Relaxed structures: In3Ga5Se5S3

Hydrostatic pressure was applied to In3Ga5Se5S3. The atoms and the lattice relaxed at each pressure.

In3Ga5Se5S3 (P3m1), relaxed in HSE06+D3 (VASP):
{"group": "P3m1", "cell": {"a": 3.796, "c": 32.886}, "sites": [["Ga", "1a", 0, 0, 0.2088], ["Ga", "1a", 0, 0, 0.2833], ["Ga", "1b", "1/3", "2/3", 0.0366], ["Ga", "1b", "1/3", "2/3", 0.4556], ["Ga", "1b", "1/3", "2/3", 0.962], ["In", "1a", 0, 0, 0.7137], ["In", "1a", 0, 0, 0.7985], ["In", "1b", "1/3", "2/3", 0.5353], ["S", "1a", 0, 0, 0.9327], ["S", "1c", "2/3", "1/3", 0.6773], ["S", "1c", "2/3", "1/3", 0.8349], ["Se", "1a", 0, 0, 0.0712], ["Se", "1a", 0, 0, 0.4209], ["Se", "1a", 0, 0, 0.5771], ["Se", "1c", "2/3", "1/3", 0.1743], ["Se", "1c", "2/3", "1/3", 0.3179]]}

In3Ga5Se5S3 (P3m1), at 0.5 GPa, relaxed in HSE06+D3 (VASP):
{"group": "P3m1", "cell": {"a": 3.785, "c": 32.41}, "sites": [["Ga", "1a", 0, 0, 0.2085], ["Ga", "1a", 0, 0, 0.2839], ["Ga", "1b", "1/3", "2/3", 0.0372], ["Ga", "1b", "1/3", "2/3", 0.4551], ["Ga", "1b", "1/3", "2/3", 0.9616], ["In", "1a", 0, 0, 0.7129], ["In", "1a", 0, 0, 0.7988], ["In", "1b", "1/3", "2/3", 0.5357], ["S", "1a", 0, 0, 0.9318], ["S", "1c", "2/3", "1/3", 0.6759], ["S", "1c", "2/3", "1/3", 0.8358], ["Se", "1a", 0, 0, 0.0722], ["Se", "1a", 0, 0, 0.4199], ["Se", "1a", 0, 0, 0.5782], ["Se", "1c", "2/3", "1/3", 0.1734], ["Se", "1c", "2/3", "1/3", 0.3191]]}

In3Ga5Se5S3 (P3m1), at 0.5 GPa, relaxed in rev-vdW-DF2 (VASP):
{"group": "P3m1", "cell": {"a": 3.811, "c": 31.851}, "sites": [["Ga", "1a", 0, 0, 0.2074], ["Ga", "1a", 0, 0, 0.2842], ["Ga", "1b", "1/3", "2/3", 0.0374], ["Ga", "1b", "1/3", "2/3", 0.4543], ["Ga", "1b", "1/3", "2/3", 0.9605], ["In", "1a", 0, 0, 0.7127], ["In", "1a", 0, 0, 0.8004], ["In", "1b", "1/3", "2/3", 0.5366], ["S", "1a", 0, 0, 0.9295], ["S", "1c", "2/3", "1/3", 0.6739], ["S", "1c", "2/3", "1/3", 0.8391], ["Se", "1a", 0, 0, 0.074], ["Se", "1a", 0, 0, 0.4175], ["Se", "1a", 0, 0, 0.581], ["Se", "1c", "2/3", "1/3", 0.1708], ["Se", "1c", "2/3", "1/3", 0.3209]]}

In3Ga5Se5S3 (P3m1), at 0.5 GPa, relaxed in r2SCAN+D3(BJ) (VASP):
{"group": "P3m1", "cell": {"a": 3.78, "c": 31.956}, "sites": [["Ga", "1a", 0, 0, 0.2073], ["Ga", "1a", 0, 0, 0.2832], ["Ga", "1b", "1/3", "2/3", 0.0371], ["Ga", "1b", "1/3", "2/3", 0.4549], ["Ga", "1b", "1/3", "2/3", 0.9611], ["In", "1a", 0, 0, 0.7133], ["In", "1a", 0, 0, 0.8002], ["In", "1b", "1/3", "2/3", 0.5363], ["S", "1a", 0, 0, 0.9308], ["S", "1c", "2/3", "1/3", 0.6752], ["S", "1c", "2/3", "1/3", 0.8383], ["Se", "1a", 0, 0, 0.0728], ["Se", "1a", 0, 0, 0.4189], ["Se", "1a", 0, 0, 0.5799], ["Se", "1c", "2/3", "1/3", 0.1716], ["Se", "1c", "2/3", "1/3", 0.319]]}

In3Ga5Se5S3 (P3m1), at 1 GPa, relaxed in HSE06+D3 (VASP):
{"group": "P3m1", "cell": {"a": 3.774, "c": 32.016}, "sites": [["Ga", "1a", 0, 0, 0.2079], ["Ga", "1a", 0, 0, 0.2841], ["Ga", "1b", "1/3", "2/3", 0.0375], ["Ga", "1b", "1/3", "2/3", 0.4546], ["Ga", "1b", "1/3", "2/3", 0.9612], ["In", "1a", 0, 0, 0.7128], ["In", "1a", 0, 0, 0.7995], ["In", "1b", "1/3", "2/3", 0.536], ["S", "1a", 0, 0, 0.931], ["S", "1c", "2/3", "1/3", 0.6752], ["S", "1c", "2/3", "1/3", 0.837], ["Se", "1a", 0, 0, 0.0731], ["Se", "1a", 0, 0, 0.4189], ["Se", "1a", 0, 0, 0.5791], ["Se", "1c", "2/3", "1/3", 0.1724], ["Se", "1c", "2/3", "1/3", 0.3197]]}

In3Ga5Se5S3 (P3m1), at 1 GPa, relaxed in rev-vdW-DF2 (VASP):
{"group": "P3m1", "cell": {"a": 3.799, "c": 31.575}, "sites": [["Ga", "1a", 0, 0, 0.2072], ["Ga", "1a", 0, 0, 0.2844], ["Ga", "1b", "1/3", "2/3", 0.0376], ["Ga", "1b", "1/3", "2/3", 0.4541], ["Ga", "1b", "1/3", "2/3", 0.9602], ["In", "1a", 0, 0, 0.7124], ["In", "1a", 0, 0, 0.8007], ["In", "1b", "1/3", "2/3", 0.5368], ["S", "1a", 0, 0, 0.9289], ["S", "1c", "2/3", "1/3", 0.6732], ["S", "1c", "2/3", "1/3", 0.8398], ["Se", "1a", 0, 0, 0.0746], ["Se", "1a", 0, 0, 0.4169], ["Se", "1a", 0, 0, 0.5817], ["Se", "1c", "2/3", "1/3", 0.1701], ["Se", "1c", "2/3", "1/3", 0.3215]]}

In3Ga5Se5S3 (P3m1), at 2 GPa, relaxed in HSE06+D3 (VASP):
{"group": "P3m1", "cell": {"a": 3.754, "c": 31.442}, "sites": [["Ga", "1a", 0, 0, 0.2074], ["Ga", "1a", 0, 0, 0.2846], ["Ga", "1b", "1/3", "2/3", 0.038], ["Ga", "1b", "1/3", "2/3", 0.4541], ["Ga", "1b", "1/3", "2/3", 0.9606], ["In", "1a", 0, 0, 0.7121], ["In", "1a", 0, 0, 0.8], ["In", "1b", "1/3", "2/3", 0.5366], ["S", "1a", 0, 0, 0.9298], ["S", "1c", "2/3", "1/3", 0.6737], ["S", "1c", "2/3", "1/3", 0.8384], ["Se", "1a", 0, 0, 0.0743], ["Se", "1a", 0, 0, 0.4176], ["Se", "1a", 0, 0, 0.5807], ["Se", "1c", "2/3", "1/3", 0.1711], ["Se", "1c", "2/3", "1/3", 0.321]]}

In3Ga5Se5S3 (P3m1), at 2 GPa, relaxed in rev-vdW-DF2 (VASP):
{"group": "P3m1", "cell": {"a": 3.776, "c": 31.141}, "sites": [["Ga", "1a", 0, 0, 0.2067], ["Ga", "1a", 0, 0, 0.2847], ["Ga", "1b", "1/3", "2/3", 0.0381], ["Ga", "1b", "1/3", "2/3", 0.4535], ["Ga", "1b", "1/3", "2/3", 0.9599], ["In", "1a", 0, 0, 0.7121], ["In", "1a", 0, 0, 0.8011], ["In", "1b", "1/3", "2/3", 0.537], ["S", "1a", 0, 0, 0.9281], ["S", "1c", "2/3", "1/3", 0.6721], ["S", "1c", "2/3", "1/3", 0.841], ["Se", "1a", 0, 0, 0.0756], ["Se", "1a", 0, 0, 0.4157], ["Se", "1a", 0, 0, 0.5827], ["Se", "1c", "2/3", "1/3", 0.1691], ["Se", "1c", "2/3", "1/3", 0.3224]]}
